Relaxed structures: Cu3Al

In Cu3Al, one Al atom in 8 was replaced by V or Ir. All runs used one cell of 32 atoms, in which the atoms and the lattice relaxed.

V substituting for Al in Cu3Al (Fm-3m), 1 in 8, spin-polarized, relaxed in r2SCAN:
{"group": "Fm-3m", "cell": {"a": 11.581}, "sites": [["Al", "4a", 0, 0, 0], ["Al", "24d", 0, 0.25, 0.25], ["Cu", "8c", 0.25, 0.25, 0.25], ["Cu", "24e", 0, 0, 0.2516], ["Cu", "32f", 0.1246, 0.1246, 0.1246], ["Cu", "32f", 0.1268, 0.1268, 0.3732], ["V", "4b", 0, 0, 0.5]]}

V substituting for Al in Cu3Al (Fm-3m), 1 in 8, spin-polarized, relaxed in PBEsol:
{"group": "Fm-3m", "cell": {"a": 11.543}, "sites": [["Al", "4a", 0, 0, 0], ["Al", "24d", 0, 0.25, 0.25], ["Cu", "8c", 0.25, 0.25, 0.25], ["Cu", "24e", 0, 0, 0.2523], ["Cu", "32f", 0.1245, 0.1245, 0.1245], ["Cu", "32f", 0.1263, 0.1263, 0.3737], ["V", "4b", 0, 0, 0.5]]}

V substituting for Al in Cu3Al (Fm-3m), 1 in 8, spin-polarized, relaxed in r2SCAN+rVV10:
{"group": "Fm-3m", "cell": {"a": 11.541}, "sites": [["Al", "4a", 0, 0, 0], ["Al", "24d", 0, 0.25, 0.25], ["Cu", "8c", 0.25, 0.25, 0.25], ["Cu", "24e", 0, 0, 0.2516], ["Cu", "32f", 0.1246, 0.1246, 0.1246], ["Cu", "32f", 0.1267, 0.1267, 0.3733], ["V", "4b", 0, 0, 0.5]]}

Ir substituting for Al in Cu3Al (Fm-3m), 1 in 8, relaxed in r2SCAN:
{"group": "Fm-3m", "cell": {"a": 11.571}, "sites": [["Al", "4a", 0, 0, 0], ["Al", "24d", 0, 0.25, 0.25], ["Cu", "8c", 0.25, 0.25, 0.25], ["Cu", "24e", 0, 0, 0.2527], ["Cu", "32f", 0.1244, 0.1244, 0.1244], ["Cu", "32f", 0.1265, 0.1265, 0.3735], ["Ir", "4b", 0, 0, 0.5]]}

Ir substituting for Al in Cu3Al (Fm-3m), 1 in 8, relaxed in PBEsol:
{"group": "Fm-3m", "cell": {"a": 11.541}, "sites": [["Al", "4a", 0, 0, 0], ["Al", "24d", 0, 0.25, 0.25], ["Cu", "8c", 0.25, 0.25, 0.25], ["Cu", "24e", 0, 0, 0.2531], ["Cu", "32f", 0.1244, 0.1244, 0.1244], ["Cu", "32f", 0.1265, 0.1265, 0.3735], ["Ir", "4b", 0, 0, 0.5]]}

Ir substituting for Al in Cu3Al (Fm-3m), 1 in 8, relaxed in r2SCAN+rVV10:
{"group": "Fm-3m", "cell": {"a": 11.533}, "sites": [["Al", "4a", 0, 0, 0], ["Al", "24d", 0, 0.25, 0.25], ["Cu", "8c", 0.25, 0.25, 0.25], ["Cu", "24e", 0, 0, 0.2528], ["Cu", "32f", 0.1244, 0.1244, 0.1244], ["Cu", "32f", 0.1266, 0.1266, 0.3734], ["Ir", "4b", 0, 0, 0.5]]}

Ir substituting for Al in Cu3Al (Fm-3m), 1 in 8, relaxed in HSE06:
{"group": "Fm-3m", "cell": {"a": 11.69}, "sites": [["Al", "4a", 0, 0, 0], ["Al", "24d", 0, 0.25, 0.25], ["Cu", "8c", 0.25, 0.25, 0.25], ["Cu", "24e", 0, 0, 0.2534], ["Cu", "32f", 0.1242, 0.1242, 0.1242], ["Cu", "32f", 0.1261, 0.1261, 0.3739], ["Ir", "4b", 0, 0, 0.5]]}
